Relaxed structures: HfZr2TiN4

A uniaxial stress strained HfZr2TiN4 along [001]. Positive strain is tensile. Indices refer to the conventional cell of the ordered crystal (C2/m). On the hexagonal axes of the simpler crystal in which Ti and Hf aren't told apart, [001] is of the type <10-10>. The atoms and the rest of the lattice relaxed, so that the only stress is the imposed one.

HfZr2TiN4 (C2/m), -1% uniaxial strain along [001], relaxed in r2SCAN (VASP):
{"group": "C2/m", "cell": {"a": 10.575, "b": 3.181, "c": 5.448, "beta": 99.64}, "sites": [["Hf", "2d", 0, 0.5, 0.5], ["N", "4i", 0.1175, 0.5, 0.8741], ["N", "4i", 0.1194, 0, 0.3714], ["Ti", "2a", 0, 0, 0], ["Zr", "4i", 0.2478, 0.5, 0.2441]]}

HfZr2TiN4 (C2/m), -1% uniaxial strain along [001], relaxed in PBEsol (Quantum ESPRESSO):
{"group": "C2/m", "cell": {"a": 10.499, "b": 3.161, "c": 5.406, "beta": 99.62}, "sites": [["Hf", "2d", 0, 0.5, 0.5], ["N", "4i", 0.1177, 0.5, 0.8764], ["N", "4i", 0.12, 0, 0.3692], ["Ti", "2a", 0, 0, 0], ["Zr", "4i", 0.2486, 0.5, 0.2452]]}

HfZr2TiN4 (C2/m), +1% uniaxial strain along [001], relaxed in r2SCAN (VASP):
{"group": "C2/m", "cell": {"a": 10.521, "b": 3.168, "c": 5.558, "beta": 100.14}, "sites": [["Hf", "2d", 0, 0.5, 0.5], ["N", "4i", 0.1176, 0.5, 0.8732], ["N", "4i", 0.1202, 0, 0.3736], ["Ti", "2a", 0, 0, 0], ["Zr", "4i", 0.2467, 0.5, 0.2421]]}

HfZr2TiN4 (C2/m), +1% uniaxial strain along [001], relaxed in PBEsol (Quantum ESPRESSO):
{"group": "C2/m", "cell": {"a": 10.447, "b": 3.148, "c": 5.515, "beta": 100.17}, "sites": [["Hf", "2d", 0, 0.5, 0.5], ["N", "4i", 0.1177, 0.5, 0.8758], ["N", "4i", 0.1206, 0, 0.3708], ["Ti", "2a", 0, 0, 0], ["Zr", "4i", 0.2477, 0.5, 0.2435]]}

HfZr2TiN4 (C2/m), +2% uniaxial strain along [001], relaxed in r2SCAN (VASP):
{"group": "C2/m", "cell": {"a": 10.493, "b": 3.162, "c": 5.613, "beta": 100.35}, "sites": [["Hf", "2d", 0, 0.5, 0.5], ["N", "4i", 0.1176, 0.5, 0.8726], ["N", "4i", 0.1206, 0, 0.3748], ["Ti", "2a", 0, 0, 0], ["Zr", "4i", 0.246, 0.5, 0.241]]}

HfZr2TiN4 (C2/m), +2% uniaxial strain along [001], relaxed in PBEsol (Quantum ESPRESSO):
{"group": "C2/m", "cell": {"a": 10.42, "b": 3.142, "c": 5.57, "beta": 100.43}, "sites": [["Hf", "2d", 0, 0.5, 0.5], ["N", "4i", 0.1178, 0.5, 0.8754], ["N", "4i", 0.1209, 0, 0.3717], ["Ti", "2a", 0, 0, 0], ["Zr", "4i", 0.2472, 0.5, 0.2427]]}

HfZr2TiN4 (C2/m), +2% uniaxial strain along [001], other dimensions held, relaxed in r2SCAN (VASP):
{"group": "C2/m", "cell": {"a": 10.554, "b": 3.174, "c": 5.613, "beta": 100.11}, "sites": [["Hf", "2d", 0, 0.5, 0.5], ["N", "4i", 0.1176, 0.5, 0.8724], ["N", "4i", 0.1205, 0, 0.3749], ["Ti", "2a", 0, 0, 0], ["Zr", "4i", 0.2461, 0.5, 0.241]]}

HfZr2TiN4 (C2/m), +2% uniaxial strain along [001], other dimensions held, relaxed in PBEsol (Quantum ESPRESSO):
{"group": "C2/m", "cell": {"a": 10.479, "b": 3.154, "c": 5.57, "beta": 100.1}, "sites": [["Hf", "2d", 0, 0.5, 0.5], ["N", "4i", 0.1178, 0.5, 0.8752], ["N", "4i", 0.1209, 0, 0.3719], ["Ti", "2a", 0, 0, 0], ["Zr", "4i", 0.2471, 0.5, 0.2426]]}
